Relaxed structures from a DFT study of interstitial B in GeO2 (P3121)

They can include metastable forms and reference structures, such as a clean host or a free molecule. Learned potentials proposed many of the starting structures, and made any amorphous part.

A periodic cell (BGe54O108, charge +3), relaxed in r2SCAN:
163
Lattice="7.4813 -4.3193 -11.3487 0 8.6387 -11.3487 7.4813 4.3193 11.3487" pbc="T T T"
O 8.048 2.677 -17.522
Ge 6.375 2.434 -17.034
O 5.73 3.993 -16.542
O 6.174 1.355 -15.644
O 8.615 5.647 -15.572
O 3.676 5.673 -15.605
Ge 7.211 0.021 -15.174
Ge 4.718 4.336 -15.133
Ge 9.698 4.334 -15.12
O 8.649 2.994 -14.668
O 6.158 7.326 -14.627
O 11.171 7.332 -14.611
O 8.185 0.36 -13.735
O 5.729 4.684 -13.723
O 10.71 4.672 -13.704
Ge 8.769 1.946 -13.266
Ge 6.362 6.25 -13.237
Ge 11.366 6.243 -13.234
O 5.562 1.71 -12.75
O 8.039 6.016 -12.755
O 3.068 6.067 -12.766
O 8.032 2.643 -11.825
O 10.553 6.903 -11.814
O 5.563 6.97 -11.834
Ge 3.888 6.741 -11.357
Ge 8.864 6.717 -11.368
Ge 13.855 6.775 -11.382
Ge 8.793 -1.814 -11.306
Ge 6.339 2.447 -11.349
O 5.724 4.014 -10.856
O 3.263 8.33 -10.886
O 13.209 8.335 -10.887
O 8.204 -0.249 -10.834
O 8.248 8.277 -10.839
O 10.856 3.789 -10.679
O 8.687 5.617 -9.986
O 13.672 5.727 -9.973
O 8.81 -2.866 -9.921
O 6.15 1.412 -9.912
O 3.673 5.708 -9.938
Ge 2.26 8.651 -9.478
Ge 12.204 8.652 -9.466
Ge 7.124 0.037 -9.447
Ge 4.708 4.369 -9.45
Ge 9.735 4.351 -9.42
Ge 7.254 8.606 -9.416
O 6.159 -1.339 -8.976
O 8.743 2.945 -9.011
O 3.678 3.024 -8.966
O 6.199 7.286 -8.952
O 11.17 7.31 -8.978
O 1.173 7.373 -8.979
Ge 11.462 0.459 -8.479
O 8.242 0.346 -8.086
O 3.291 8.986 -8.081
O 13.223 9.007 -8.063
O 5.728 4.681 -8.04
O 10.73 4.695 -8.02
O 8.255 9.016 -8.026
Ge 8.733 1.943 -7.588
Ge 3.908 1.959 -7.579
Ge 1.381 6.303 -7.576
Ge 11.375 6.282 -7.557
Ge 6.351 -2.386 -7.547
Ge 6.367 6.242 -7.537
O 10.582 1.594 -7.282
O 8.039 -2.585 -7.075
O 5.595 1.712 -7.085
O 8.048 6.002 -7.072
O 13.046 6.032 -7.081
O 3.055 6.064 -7.091
O 13.059 2.721 -6.209
O 10.545 6.952 -6.153
O 5.556 -1.661 -6.15
O 3.122 2.636 -6.139
O 8.078 2.604 -6.123
O 5.554 6.961 -6.142
O 10.509 -1.742 -6.025
Ge 1.439 2.429 -5.673
Ge 11.45 2.399 -5.653
Ge 8.867 6.721 -5.681
Ge 3.868 6.754 -5.686
Ge 3.883 -1.897 -5.643
Ge 8.797 -1.934 -5.62
Ge 6.361 2.386 -5.646
O 10.639 3.887 -5.279
O 8.205 -0.339 -5.166
O 0.768 3.986 -5.211
O 5.76 3.973 -5.193
O 3.233 8.319 -5.182
O 8.222 8.278 -5.181
O 3.286 -0.321 -5.109
O 11.164 1.266 -4.365
O 1.172 1.365 -4.293
O 8.671 5.644 -4.288
O 3.684 5.688 -4.283
O 6.187 9.973 -4.258
O 6.169 1.362 -4.229
Ge 2.179 0.019 -3.782
Ge 12.25 -0.026 -3.782
Ge 9.712 4.32 -3.802
Ge 4.744 4.379 -3.812
Ge 7.234 8.642 -3.766
Ge 7.207 0.012 -3.749
O 8.681 2.99 -3.3
O 13.658 2.992 -3.344
O 3.661 3.076 -3.261
O 6.181 7.318 -3.252
O 11.165 7.313 -3.309
O 8.642 11.637 -3.299
O 13.281 0.397 -2.409
O 5.738 4.668 -2.381
O 10.777 4.675 -2.444
O 8.245 9.01 -2.368
O 8.22 0.387 -2.349
O 3.057 0.475 -2.285
Ge 3.924 1.94 -1.972
Ge 8.87 1.954 -1.887
Ge 13.874 1.981 -1.915
Ge 6.437 6.218 -1.905
Ge 11.369 6.254 -1.914
Ge 8.868 10.584 -1.889
O 2.986 5.962 -1.456
O 5.507 1.505 -1.411
O 10.543 1.726 -1.402
O 0.626 1.825 -1.411
O 8.093 5.993 -1.395
O 5.564 10.346 -1.416
O 13.058 2.642 -0.497
O 7.971 2.668 -0.518
O 10.568 6.936 -0.493
O 8.054 11.318 -0.504
O 3.139 2.94 -0.395
O 5.559 6.763 -0.447
Ge 3.858 6.666 -0.129
Ge 6.359 2.22 -0.03
Ge 11.376 2.406 0.005
Ge 8.898 6.721 0.009
B 4.024 3.818 0.341
O 5.338 3.649 0.357
O 8.235 8.294 0.442
O 10.732 3.973 0.479
O 3.596 5.056 1.021
O 6.181 1.284 1.428
O 11.166 1.352 1.403
O 8.678 5.666 1.408
Ge 7.252 8.733 1.838
Ge 9.735 4.34 1.895
O 8.686 3.011 2.38
O 6.181 7.423 2.355
O 3.515 3.116 2.676
O 5.66 4.899 3.248
O 10.748 4.712 3.297
O 8.251 9.055 3.256
Ge 6.479 6.408 3.745
Ge 8.894 1.955 3.779
Ge 3.84 1.854 3.943
O 8.107 6.061 4.248
O 5.549 1.72 4.284
O 10.566 1.749 4.28
O 8.067 2.651 5.183
Ge 6.411 2.378 5.689
O 5.723 3.945 6.127

A periodic cell (BGe24O48, charge +3), relaxed in r2SCAN:
73
Lattice="-4.9875 -8.6387 0 -9.9751 0 0 0 0 -11.3487" pbc="T T T"
Ge -8.529 -6.383 -11.329
Ge -3.729 -6.112 -11.325
Ge -6.228 -1.829 -11.324
O -9.268 -4.834 -10.861
O -6.706 -0.207 -10.868
O -4.401 -4.559 -10.843
O -1.668 -0.335 -10.746
Ge -10.913 -4.781 -10.296
O -11.474 -3.139 -10.192
O -8.797 -7.381 -9.904
O -13.806 -7.14 -9.904
O -6.517 -2.946 -9.767
Ge -7.694 -8.637 -9.36
Ge -12.662 -8.388 -9.449
Ge -5.267 -4.285 -9.332
O -8.622 -1.17 -9.018
O -11.477 -5.6 -8.884
O -3.638 -1.417 -8.888
O -6.385 -5.518 -8.8
Ge -7.854 -2.596 -8.388
O -9.445 -3.45 -8.157
O -11.576 -8.226 -8.077
O -4.079 -4.012 -8.062
O -6.708 -8.242 -7.957
Ge -11.003 -6.651 -7.528
Ge -6.098 -6.67 -7.457
Ge -3.408 -2.482 -7.522
B -10.181 -2.738 -7.251
O -4.395 -6.903 -7.09
O -9.304 -6.765 -7.123
O -6.7 -2.78 -7.109
O -1.652 -2.678 -6.969
O -9.57 -1.954 -6.313
O -11.839 -6.038 -6.107
O -4.223 -1.838 -6.097
O -6.878 -5.995 -6.025
Ge -13.526 -6.289 -5.661
Ge -5.948 -1.999 -5.676
Ge -8.574 -6.193 -5.611
O -9.331 -4.663 -5.158
Ge -10.989 -1.797 -5.25
O -6.622 -0.443 -5.193
O -4.15 -4.726 -5.129
O -1.8 -0.291 -5.011
O -13.747 -7.437 -4.337
O -6.26 -3.048 -4.305
O -8.878 -7.249 -4.223
O -11.361 -3.036 -4.108
Ge -5.231 -4.377 -3.782
Ge -7.676 -0.073 -3.812
Ge -10.288 -4.397 -3.704
Ge -7.882 -8.562 -3.624
O -8.779 -1.414 -3.391
O -6.299 -5.692 -3.297
O -11.376 -5.673 -3.168
O -3.987 -1.227 -3.186
O -11.823 -8.296 -2.291
O -6.795 -8.261 -2.263
O -9.272 -4.009 -2.317
O -4.311 -3.959 -2.33
Ge -6.078 -6.701 -1.881
Ge -8.659 -2.411 -1.916
Ge -11.111 -6.762 -1.823
Ge -3.759 -2.367 -1.847
O -2.047 -2.503 -1.479
O -4.366 -6.849 -1.422
O -9.462 -7.069 -1.329
O -7.007 -2.624 -1.321
O -9.486 -1.693 -0.534
O -6.876 -6.044 -0.436
O -11.894 -5.851 -0.322
O -4.522 -1.789 -0.342
Ge -1.2 -1.874 -0.079

A periodic cell (BGe24O48, charge +3), relaxed in r2SCAN:
73
Lattice="-4.9875 -8.6387 0 -9.9751 0 0 0 0 -11.3487" pbc="T T T"
O -9.246 -4.617 -10.885
O -4.078 -4.548 -10.913
O -6.79 -0.336 -10.885
O -1.806 -0.328 -10.935
O -6.313 -2.994 -10.014
O -8.783 -7.212 -9.916
O -11.301 -2.921 -9.938
O -13.748 -7.184 -9.637
Ge -7.809 -8.619 -9.548
Ge -10.256 -4.259 -9.485
Ge -5.126 -4.177 -9.534
Ge -7.647 -0.079 -9.391
O -5.656 -5.822 -9.019
O -11.266 -5.638 -9.029
O -3.876 -1.253 -8.962
O -8.793 -1.306 -8.94
B -4.726 -6.696 -8.648
O -6.58 -8.343 -8.249
O -4.177 -3.887 -8.089
O -11.654 -8.273 -8.02
O -9.266 -3.947 -8.041
Ge -11.012 -6.677 -7.641
Ge -8.577 -2.408 -7.561
Ge -3.602 -2.313 -7.572
O -4.605 -7.062 -7.213
O -6.896 -2.612 -7.106
O -1.914 -2.545 -7.121
O -9.386 -6.91 -7.03
Ge -6.351 -7.6 -6.708
O -11.955 -5.954 -6.316
O -4.398 -1.652 -6.152
O -9.41 -1.613 -6.198
O -6.988 -6.122 -6.065
Ge -13.552 -6.223 -5.719
Ge -11.046 -1.983 -5.703
Ge -6.08 -1.913 -5.692
Ge -8.721 -6.139 -5.591
O -1.697 -0.228 -5.357
O -4.327 -4.72 -5.284
O -6.731 -0.347 -5.224
O -9.35 -4.578 -5.15
O -13.893 -7.422 -4.495
O -6.296 -2.985 -4.307
O -8.865 -7.275 -4.244
O -11.345 -2.882 -4.241
Ge -7.792 -0.034 -3.856
Ge -7.773 -8.547 -3.758
Ge -5.258 -4.308 -3.811
Ge -10.334 -4.241 -3.692
O -3.717 -1.327 -3.38
O -6.239 -5.67 -3.287
O -11.368 -5.601 -3.267
O -8.85 -1.337 -3.346
O -6.643 -8.26 -2.461
O -4.196 -3.942 -2.453
O -11.82 -8.243 -2.439
O -9.284 -3.921 -2.333
Ge -11.112 -6.728 -1.916
Ge -6.111 -6.684 -1.851
Ge -3.594 -2.369 -1.937
Ge -8.643 -2.336 -1.897
O -6.954 -2.584 -1.467
O -9.433 -6.941 -1.427
O -1.935 -2.623 -1.422
O -4.478 -7.012 -1.235
O -4.458 -1.655 -0.559
O -6.957 -5.989 -0.477
O -9.43 -1.629 -0.486
O -11.877 -6.153 -0.41
Ge -6.132 -1.905 -0.081
Ge -8.65 -6.195 -0.023
Ge -3.586 -6.158 -0.008
Ge -1.13 -1.903 -0.023

A periodic cell (BGe24O48, charge +1), relaxed in r2SCAN:
73
Lattice="-4.9875 -8.6387 0 -9.9751 0 0 0 0 -11.3487" pbc="T T T"
Ge -8.412 -5.883 -11.289
O -4.074 -4.737 -10.893
O -1.816 -0.292 -10.869
O -6.842 -0.553 -10.798
O -9.137 -4.4 -10.706
O -8.766 -7.11 -10.06
O -11.416 -2.95 -9.96
O -13.824 -7.357 -9.938
O -6.33 -3.165 -9.939
Ge -7.798 -8.491 -9.488
Ge -5.113 -4.365 -9.522
Ge -10.305 -4.182 -9.394
Ge -7.812 -0.022 -9.389
O -6.134 -5.698 -8.987
O -3.941 -1.111 -8.991
O -11.313 -5.554 -8.879
O -8.832 -1.344 -8.869
O -6.759 -8.232 -8.071
O -4.173 -3.861 -8.117
O -11.754 -8.206 -8.018
O -9.344 -3.919 -7.942
Ge -3.66 -2.243 -7.658
Ge -11.004 -6.688 -7.584
Ge -5.95 -6.747 -7.607
Ge -8.6 -2.397 -7.47
O -1.945 -2.366 -7.266
O -9.35 -7.038 -7.141
O -4.278 -7.028 -7.065
O -6.91 -2.603 -7.055
O -6.773 -6.066 -6.187
O -4.421 -1.674 -6.164
O -9.44 -1.737 -6.07
O -11.787 -5.963 -5.991
Ge -8.44 -6.373 -5.76
Ge -1.18 -1.914 -5.747
Ge -13.584 -6.344 -5.591
Ge -6.09 -1.909 -5.647
O -9.211 -4.82 -5.38
O -4.244 -4.76 -5.211
O -6.783 -0.376 -5.134
O -1.649 -0.401 -5.009
Ge -10.829 -4.827 -4.717
O -11.583 -3.267 -4.657
O -8.748 -7.366 -4.35
O -6.282 -3.015 -4.28
O -13.649 -7.291 -4.138
Ge -5.273 -4.369 -3.813
Ge -7.751 -0.109 -3.659
Ge -2.771 -0.028 -3.696
O -6.298 -5.708 -3.307
O -8.931 -1.395 -3.339
O -3.855 -1.343 -3.27
O -10.849 -5.717 -3.2
O -9.575 -3.872 -2.554
B -9.89 -5.199 -2.359
O -4.222 -4.037 -2.439
O -6.909 -8.196 -2.227
O -6.822 -0.033 -2.208
Ge -3.698 -2.451 -1.897
Ge -8.784 -2.429 -1.925
Ge -6.072 -6.689 -1.846
O -9.262 -6.07 -1.516
O -4.416 -7.027 -1.4
O -7.172 -2.9 -1.359
O -2.021 -2.568 -1.409
Ge -10.752 -7.841 -0.934
O -4.625 -1.88 -0.513
O -9.523 -1.684 -0.503
O -11.796 -6.362 -0.432
O -6.728 -5.86 -0.411
Ge -13.486 -6.349 -0.034
Ge -6.294 -2.161 -0.022
Ge -1.221 -1.873 -0.002

A periodic cell (BGe24O48, charge +2, atomic moments summing to 0.8 μB), relaxed in r2SCAN:
73
Lattice="-4.9875 -8.6387 0 -9.9751 0 0 0 0 -11.3487" pbc="T T T"
Ge -6.196 -1.945 -11.326
Ge -1.006 -1.672 -11.287
O -4.361 -4.726 -10.868
O -9.229 -4.633 -10.889
O -6.718 -0.328 -10.875
O -1.681 -0.169 -10.723
O -11.322 -2.947 -10.121
O -8.902 -7.284 -9.962
O -13.789 -7.293 -9.885
O -6.397 -2.975 -9.885
Ge -10.251 -4.24 -9.51
Ge -12.679 -8.591 -9.446
Ge -7.791 -8.504 -9.382
Ge -5.336 -4.272 -9.383
O -11.353 -5.514 -9.005
O -8.716 -1.309 -8.985
O -6.287 -5.656 -8.924
O -3.805 -1.239 -8.864
O -11.673 -8.201 -8.06
O -9.221 -3.9 -8.108
O -6.79 -8.217 -7.969
O -4.275 -3.877 -8.017
Ge -11.086 -6.595 -7.63
Ge -8.465 -2.392 -7.627
Ge -3.506 -2.372 -7.568
Ge -6.058 -6.689 -7.501
O -9.374 -6.755 -7.249
O -4.374 -6.921 -7.078
O -1.853 -2.732 -7.14
O -6.784 -2.638 -7.083
O -11.856 -5.986 -6.16
O -9.264 -1.745 -6.182
O -6.894 -6.001 -6.107
O -4.321 -1.666 -5.975
Ge -8.6 -6.225 -5.755
Ge -10.931 -2.047 -5.759
Ge -13.524 -6.259 -5.66
Ge -6.131 -2.045 -5.567
O -1.756 -0.507 -5.397
O -9.126 -4.707 -5.064
O -4.234 -4.721 -5.138
O -6.625 -0.439 -5.091
Ge -3.382 -0.513 -4.761
O -8.985 -7.538 -4.604
O -13.751 -7.362 -4.301
O -11.242 -3.026 -4.334
O -6.212 -3.074 -4.162
Ge -10.265 -4.375 -3.76
Ge -7.749 -0.045 -3.766
Ge -5.233 -4.48 -3.7
O -6.334 -5.803 -3.299
O -11.321 -5.709 -3.329
O -8.769 -1.419 -3.349
O -3.442 -1.342 -3.204
O -6.79 -8.431 -2.421
O -11.79 -8.316 -2.326
O -4.188 -4.236 -2.309
O -9.436 -3.925 -2.265
B -2.443 -0.983 -2.342
Ge -6.203 -6.858 -1.894
Ge -11.172 -6.729 -1.892
Ge -8.62 -2.413 -1.896
O -4.542 -7.121 -1.361
O -9.498 -6.926 -1.411
O -6.98 -2.714 -1.358
O -2.049 -1.988 -1.431
Ge -3.56 -3.355 -0.915
O -6.993 -6.103 -0.515
O -12.06 -5.971 -0.549
O -9.348 -1.555 -0.515
O -4.492 -1.915 -0.418
Ge -3.717 -6.365 -0.012
Ge -8.673 -6.231 -0.018

A periodic cell (BGe24O48, charge +3), relaxed in HSE06:
73
Lattice="-4.9875 -8.6387 0 -9.9751 0 0 0 0 -11.3487" pbc="T T T"
Ge -8.673 -6.243 -11.343
Ge -6.387 -1.849 -11.243
Ge -1.109 -1.765 -11.216
O -4.179 -4.468 -10.968
O -9.208 -4.663 -10.864
O -6.875 -0.258 -10.818
O -1.73 -0.272 -10.667
O -11.315 -3.03 -10.077
O -8.823 -7.26 -9.933
O -13.702 -7.072 -9.878
O -6.384 -2.919 -9.851
Ge -10.174 -4.242 -9.479
Ge -12.73 -8.437 -9.365
Ge -5.252 -4.127 -9.388
Ge -7.747 -8.458 -9.322
O -6.063 -5.584 -8.998
O -11.239 -5.49 -8.935
O -8.704 -1.167 -8.891
O -3.741 -1.149 -8.739
O -9.125 -3.795 -8.161
O -11.656 -8.114 -8.053
O -6.69 -8.091 -8.007
O -4.219 -3.768 -8.044
Ge -11.013 -6.567 -7.587
Ge -8.444 -2.306 -7.597
Ge -5.964 -6.588 -7.547
Ge -3.44 -2.317 -7.513
O -9.329 -6.755 -7.213
O -4.326 -6.867 -7.07
O -1.825 -2.71 -7.091
O -6.788 -2.56 -7.029
O -6.849 -5.929 -6.195
O -9.266 -1.756 -6.158
O -11.812 -6.004 -6.143
O -4.286 -1.707 -5.911
Ge -8.506 -6.244 -5.769
Ge -10.9 -2.07 -5.716
Ge -13.444 -6.325 -5.65
Ge -6.098 -2.112 -5.508
O -1.742 -0.575 -5.33
O -9.064 -4.772 -5.06
O -4.148 -4.837 -5.047
O -6.494 -0.544 -4.924
Ge -3.357 -0.545 -4.739
O -8.835 -7.55 -4.624
O -13.66 -7.47 -4.36
O -11.16 -3.085 -4.337
O -6.173 -3.229 -4.192
Ge -10.2 -4.429 -3.794
Ge -5.224 -4.617 -3.715
Ge -7.684 -0.088 -3.714
O -6.238 -5.96 -3.26
O -11.222 -5.754 -3.346
O -8.704 -1.434 -3.312
O -3.46 -1.316 -3.162
O -11.821 -8.261 -2.271
O -4.194 -4.194 -2.326
O -9.387 -3.968 -2.317
B -2.522 -1.056 -2.224
O -6.713 -8.625 -2.133
Ge -11.141 -6.71 -1.898
Ge -8.696 -2.443 -1.899
Ge -6.197 -6.959 -1.823
O -9.532 -6.964 -1.322
O -4.545 -7.039 -1.274
O -2.344 -2.168 -1.265
O -7.11 -2.672 -1.234
Ge -3.918 -3.191 -0.994
O -12.045 -5.854 -0.644
O -9.562 -1.616 -0.614
O -7.028 -6.144 -0.547
O -4.701 -1.801 -0.387
Ge -3.634 -6.252 -0.042

A periodic cell (BGe24O48, charge +2, net moment 1 μB), relaxed in HSE06:
73
Lattice="-4.9875 -8.6387 0 -9.9751 0 0 0 0 -11.3487" pbc="T T T"
Ge -3.713 -6.3 -11.307
Ge -8.503 -5.99 -11.3
O -6.846 -0.432 -10.851
O -1.747 -0.367 -10.862
O -4.209 -4.705 -10.844
O -9.142 -4.528 -10.669
O -8.777 -7.273 -10.165
O -11.35 -2.995 -9.971
O -13.858 -7.342 -9.904
O -6.255 -2.999 -9.921
Ge -7.734 -8.542 -9.523
Ge -12.799 -8.603 -9.391
Ge -5.161 -4.267 -9.45
Ge -10.262 -4.19 -9.367
O -3.848 -1.136 -8.986
O -6.152 -5.597 -8.943
O -8.735 -1.323 -8.894
O -11.246 -5.539 -8.829
O -6.715 -8.16 -8.154
O -4.165 -3.812 -8.108
O -11.777 -8.153 -8.04
O -9.294 -3.85 -7.975
Ge -10.994 -6.691 -7.573
Ge -5.972 -6.693 -7.616
Ge -3.619 -2.228 -7.645
Ge -8.571 -2.352 -7.488
O -1.934 -2.361 -7.244
O -9.375 -7.067 -7.127
O -4.326 -6.939 -7.033
O -6.919 -2.594 -7.043
O -6.824 -6.092 -6.214
O -4.425 -1.68 -6.2
O -9.435 -1.693 -6.129
O -11.802 -5.998 -5.974
Ge -8.459 -6.403 -5.779
Ge -1.141 -1.917 -5.766
Ge -6.051 -1.971 -5.665
Ge -13.605 -6.382 -5.551
O -9.259 -4.889 -5.417
O -4.116 -4.81 -5.057
O -6.719 -0.467 -5.102
O -1.643 -0.445 -5.022
Ge -10.859 -4.854 -4.786
O -11.47 -3.263 -4.679
O -8.713 -7.38 -4.371
O -6.218 -3.082 -4.337
O -13.65 -7.434 -4.195
Ge -5.22 -4.367 -3.763
Ge -2.76 -0.047 -3.75
Ge -7.712 -0.183 -3.702
O -6.22 -5.716 -3.324
O -8.788 -1.478 -3.26
O -3.8 -1.351 -3.285
O -10.905 -5.628 -3.229
O -9.306 -4.081 -2.409
O -4.297 -3.947 -2.354
O -11.674 -8.495 -2.336
O -6.924 -8.193 -2.296
B -9.941 -5.263 -2.337
Ge -6.133 -6.703 -1.893
Ge -8.712 -2.531 -1.878
Ge -3.698 -2.389 -1.887
O -9.568 -6.26 -1.418
O -2.067 -2.604 -1.355
O -4.529 -7.003 -1.323
O -7.08 -2.767 -1.322
Ge -11.064 -7.671 -0.939
O -6.907 -5.862 -0.556
O -4.622 -1.666 -0.582
O -9.537 -1.804 -0.537
O -12.01 -6.285 -0.41
Ge -6.215 -2.051 -0.007
Ge -1.205 -1.94 -0.003

A periodic cell (BGe24O48, charge +1), relaxed in HSE06:
73
Lattice="-4.9875 -8.6387 0 -9.9751 0 0 0 0 -11.3487" pbc="T T T"
Ge -13.551 -6.309 -11.323
Ge -8.588 -6.222 -11.327
Ge -1.243 -1.789 -11.318
O -9.286 -4.695 -10.889
O -4.116 -4.711 -10.877
O -6.922 -0.419 -10.83
O -1.697 -0.257 -10.704
O -11.397 -3.063 -10.155
O -6.185 -2.991 -10.065
O -13.791 -7.311 -9.935
O -8.748 -7.24 -9.924
Ge -10.313 -4.295 -9.538
Ge -5.169 -4.292 -9.541
Ge -12.791 -8.627 -9.395
Ge -7.742 -8.53 -9.353
O -11.293 -5.618 -8.986
O -6.177 -5.61 -9.008
O -3.727 -1.259 -8.928
O -8.895 -1.228 -8.864
O -9.363 -3.853 -8.153
O -11.71 -8.216 -8.098
O -4.252 -3.872 -8.128
O -6.744 -8.155 -7.991
Ge -11.096 -6.665 -7.6
Ge -6.033 -6.62 -7.597
Ge -3.668 -2.343 -7.563
Ge -8.745 -2.355 -7.54
O -9.441 -6.916 -7.117
O -4.412 -6.914 -7.056
O -7.085 -2.585 -7.09
O -2.058 -2.649 -6.985
O -11.914 -6.014 -6.203
O -6.902 -5.981 -6.229
O -4.562 -1.691 -6.222
O -9.572 -1.8 -6.105
Ge -8.543 -6.279 -5.772
Ge -13.555 -6.247 -5.68
Ge -6.211 -1.928 -5.738
Ge -1.226 -2.07 -5.579
O -9.172 -4.732 -5.268
O -4.226 -4.707 -5.188
O -6.828 -0.391 -5.213
O -1.91 -0.603 -4.989
O -6.306 -2.982 -4.357
O -13.704 -7.265 -4.268
O -8.702 -7.269 -4.346
O -11.289 -3.225 -4.228
Ge -10.1 -4.48 -3.844
Ge -5.244 -4.25 -3.85
Ge -7.765 -0.005 -3.8
Ge -7.769 -8.554 -3.664
O -11.067 -5.843 -3.328
O -8.815 -1.303 -3.308
O -6.255 -5.513 -3.236
O -3.935 -0.921 -2.807
O -4.218 -3.67 -2.55
O -11.737 -8.341 -2.406
O -6.653 -8.126 -2.406
O -9.211 -3.955 -2.449
Ge -2.514 -3.865 -2.123
Ge -8.664 -2.378 -1.951
Ge -11.019 -6.854 -1.889
Ge -6.09 -6.578 -1.875
B -3.74 -1.431 -1.574
O -4.434 -6.818 -1.4
O -7.05 -2.596 -1.377
O -9.383 -6.987 -1.339
O -2.458 -2.043 -1.311
O -9.649 -1.737 -0.66
O -11.904 -6.161 -0.54
O -6.953 -5.956 -0.497
O -4.597 -1.442 -0.55
Ge -6.198 -1.882 -0.048

A periodic cell (BGe24O48, net moment 1 μB), relaxed in HSE06:
73
Lattice="-4.9875 -8.6387 0 -9.9751 0 0 0 0 -11.3487" pbc="T T T"
Ge -1.144 -1.945 -11.33
Ge -8.34 -5.911 -11.239
O -6.936 -0.691 -11.002
O -4.023 -4.831 -10.805
O -1.722 -0.393 -10.829
O -8.961 -4.45 -10.57
O -8.644 -7.207 -10.12
O -13.782 -7.492 -9.999
O -6.225 -3.197 -10.01
O -11.297 -3.044 -9.992
Ge -7.686 -8.524 -9.484
Ge -5.066 -4.386 -9.489
Ge -7.779 -0.177 -9.539
Ge -10.246 -4.289 -9.389
O -11.156 -5.724 -9.084
O -3.806 -1.127 -8.981
O -6.085 -5.661 -8.91
O -8.81 -1.422 -8.918
O -11.504 -8.467 -8.405
O -6.66 -8.198 -8.105
O -4.163 -3.796 -8.129
O -9.448 -3.899 -7.896
Ge -11.096 -6.877 -7.72
Ge -3.683 -2.209 -7.622
Ge -5.981 -6.704 -7.535
Ge -8.688 -2.401 -7.482
O -9.399 -7.081 -7.195
O -2.03 -2.36 -7.125
O -4.328 -6.886 -6.974
O -7.043 -2.66 -7.001
O -6.935 -6.085 -6.211
O -4.566 -1.647 -6.225
O -9.514 -1.67 -6.14
Ge -8.603 -6.377 -5.817
Ge -6.199 -1.891 -5.683
Ge -1.193 -1.899 -5.674
O -11.97 -5.786 -5.619
Ge -3.693 -6.226 -5.485
O -9.341 -4.869 -5.336
O -4.481 -4.718 -5.174
O -6.923 -0.378 -5.223
O -1.668 -0.386 -4.993
Ge -10.916 -4.805 -4.592
O -11.463 -3.164 -4.505
O -8.769 -7.363 -4.386
O -13.869 -7.356 -4.189
O -6.311 -2.884 -4.248
Ge -5.36 -4.24 -3.754
Ge -7.862 -0.076 -3.761
Ge -7.742 -8.578 -3.71
O -8.913 -1.41 -3.329
O -6.342 -5.549 -3.185
O -3.769 -1.257 -3.211
O -10.822 -5.62 -3.053
O -4.206 -3.921 -2.49
O -11.855 -8.542 -2.396
O -9.459 -3.859 -2.444
O -6.878 -8.084 -2.281
B -9.81 -5.139 -2.253
Ge -8.7 -2.401 -1.924
Ge -3.618 -2.398 -1.906
Ge -6.058 -6.617 -1.833
O -4.424 -6.95 -1.402
O -9.189 -6.029 -1.431
O -7.088 -2.87 -1.431
O -1.99 -2.579 -1.366
Ge -10.805 -7.854 -1.087
O -11.833 -6.445 -0.467
O -4.563 -1.907 -0.532
O -9.486 -1.725 -0.526
O -6.682 -5.879 -0.369
Ge -6.204 -2.224 -0.081
Ge -13.478 -6.409 -0.011

A periodic cell (BGe24O48, charge -1), relaxed in HSE06:
73
Lattice="-4.9875 -8.6387 0 -9.9751 0 0 0 0 -11.3487" pbc="T T T"
Ge -8.667 -6.272 -11.324
Ge -13.643 -6.429 -11.181
O -4.257 -4.818 -10.861
O -9.309 -4.719 -10.857
O -6.844 -0.49 -10.877
O -1.849 -0.405 -10.88
O -11.374 -3.027 -10.093
O -8.765 -7.272 -9.895
O -6.177 -3.006 -9.938
O -13.823 -7.389 -9.725
Ge -7.744 -8.607 -9.462
Ge -10.299 -4.259 -9.498
Ge -5.177 -4.334 -9.464
Ge -7.703 -0.038 -9.436
O -8.649 -1.401 -8.968
O -3.79 -1.271 -8.961
O -11.295 -5.554 -8.916
O -6.191 -5.628 -8.923
O -11.574 -8.265 -8.165
O -6.721 -8.21 -8.102
O -9.316 -3.855 -8.113
O -4.127 -3.921 -8.134
Ge -11.091 -6.69 -7.618
Ge -3.615 -2.349 -7.605
Ge -6.115 -6.674 -7.534
Ge -8.602 -2.376 -7.538
O -1.953 -2.439 -7.094
O -9.456 -6.826 -7.045
O -4.539 -6.982 -6.897
O -7.012 -2.713 -6.942
O -11.992 -6.118 -6.27
O -6.987 -5.888 -6.254
O -9.465 -1.466 -6.322
O -4.481 -1.77 -6.231
Ge -1.147 -1.568 -5.816
Ge -8.626 -6.04 -5.731
Ge -13.579 -6.285 -5.6
Ge -6.068 -2.097 -5.591
O -9.198 -4.43 -5.354
O -1.88 -0.075 -5.312
O -6.674 -0.517 -5.152
O -4.186 -4.744 -5.079
O -8.746 -6.979 -4.268
O -11.099 -2.481 -4.344
O -13.563 -7.381 -4.232
O -6.075 -3.104 -4.21
O -11.528 -5.053 -3.955
Ge -10.217 -3.936 -4.036
Ge -7.784 -8.377 -3.835
Ge -7.609 -0.113 -3.748
Ge -4.779 -4.21 -3.474
O -8.671 -1.413 -3.293
O -3.836 -1.017 -3.346
O -6.003 -5.37 -2.945
B -12.156 -5.475 -2.841
O -6.703 -8.069 -2.517
O -3.403 -5.167 -2.453
O -9.388 -3.908 -2.507
O -11.628 -8.468 -2.33
Ge -3.842 -2.34 -2.157
Ge -8.685 -2.433 -1.883
Ge -6.062 -6.634 -1.782
Ge -11.224 -6.855 -1.688
O -2.179 -2.529 -1.523
O -9.515 -7.003 -1.297
O -7.116 -2.796 -1.256
O -4.587 -7.222 -1.074
O -4.59 -1.742 -0.654
O -9.626 -1.753 -0.595
O -7.022 -6.035 -0.45
O -11.942 -6.506 -0.101
Ge -1.319 -1.954 -0.133
Ge -6.173 -2.006 -0.021
